Relaxed structures: Ge5SiN8

In Ge5SiN8, every Ge atom was replaced by Zr or Hf. Each began in the structure of Ge5SiN8, and the atoms and the lattice relaxed within its symmetry.

Zr5SiN8 (F-43m), relaxed in PBE (VASP):
{"group": "F-43m", "cell": {"a": 8.959}, "sites": [["N", "16e", 0.1157, 0.1157, 0.1157], ["N", "16e", 0.1197, 0.1197, 0.6197], ["Si", "4b", 0, 0, 0.5], ["Zr", "4c", 0.25, 0.25, 0.25], ["Zr", "16e", 0.1246, 0.1246, 0.8754]]}

Hf5SiN8 (F-43m), relaxed in PBE (VASP):
{"group": "F-43m", "cell": {"a": 8.876}, "sites": [["Hf", "4c", 0.25, 0.25, 0.25], ["Hf", "16e", 0.1245, 0.1245, 0.8755], ["N", "16e", 0.116, 0.116, 0.116], ["N", "16e", 0.121, 0.121, 0.621], ["Si", "4b", 0, 0, 0.5]]}
